Relaxed structures: Al6PAs5

In Al6PAs5, one Al atom in 18 (site 5 of 6) was replaced by Be, In or Pb. All runs used one cell of 36 atoms, in which the atoms and the lattice relaxed.

Be substituting for Al (site 5 of 6) in Al6PAs5 (P3m1), 1 in 18, relaxed in PBEsol (VASP):
{"group": "P31m", "cell": {"a": 6.884, "c": 19.42}, "sites": [["Al", "1a", 0, 0, 0.8357], ["Al", "2b", "1/3", "2/3", 0.3334], ["Al", "2b", "1/3", "2/3", 0.8358], ["Al", "3c", 0, 0.3271, 0.1657], ["Al", "3c", 0, 0.3338, 0.6658], ["Al", "3c", 0, 0.6664, 0.0059], ["Al", "3c", 0, 0.6684, 0.4951], ["As", "1a", 0, 0, 0.2143], ["As", "1a", 0, 0, 0.709], ["As", "2b", "1/3", "2/3", 0.2064], ["As", "2b", "1/3", "2/3", 0.7094], ["As", "3c", 0, 0.3346, 0.5396], ["As", "3c", 0, 0.6666, 0.8789], ["As", "3c", 0, 0.6876, 0.3694], ["Be", "1a", 0, 0, 0.3313], ["P", "3c", 0, 0.3325, 0.0429]]}

In substituting for Al (site 5 of 6) in Al6PAs5 (P3m1), 1 in 18, relaxed in PBEsol (VASP):
{"group": "P31m", "cell": {"a": 6.94, "c": 19.632}, "sites": [["Al", "1a", 0, 0, 0.8358], ["Al", "2b", "1/3", "2/3", 0.3307], ["Al", "2b", "1/3", "2/3", 0.8357], ["Al", "3c", 0, 0.3326, 0.6684], ["Al", "3c", 0, 0.3362, 0.1607], ["Al", "3c", 0, 0.6642, 0.5012], ["Al", "3c", 0, 0.6672, 0.0031], ["As", "1a", 0, 0, 0.198], ["As", "1a", 0, 0, 0.7108], ["As", "2b", "1/3", "2/3", 0.205], ["As", "2b", "1/3", "2/3", 0.7103], ["As", "3c", 0, 0.3314, 0.5432], ["As", "3c", 0, 0.6495, 0.3764], ["As", "3c", 0, 0.6668, 0.8778], ["In", "1a", 0, 0, 0.3306], ["P", "3c", 0, 0.3347, 0.0398]]}

Pb substituting for Al (site 5 of 6) in Al6PAs5 (P3m1), 1 in 18, spin-polarized, relaxed in PBEsol (VASP):
{"group": "P31m", "cell": {"a": 6.961, "c": 19.718}, "sites": [["Al", "1a", 0, 0, 0.836], ["Al", "2b", "1/3", "2/3", 0.3295], ["Al", "2b", "1/3", "2/3", 0.8357], ["Al", "3c", 0, 0.3318, 0.6696], ["Al", "3c", 0, 0.338, 0.1587], ["Al", "3c", 0, 0.6616, 0.5031], ["Al", "3c", 0, 0.6678, 0.0022], ["As", "1a", 0, 0, 0.1917], ["As", "1a", 0, 0, 0.7118], ["As", "2b", "1/3", "2/3", 0.204], ["As", "2b", "1/3", "2/3", 0.7107], ["As", "3c", 0, 0.3295, 0.5445], ["As", "3c", 0, 0.6291, 0.3791], ["As", "3c", 0, 0.6669, 0.8773], ["P", "3c", 0, 0.3359, 0.0385], ["Pb", "1a", 0, 0, 0.3319]]}
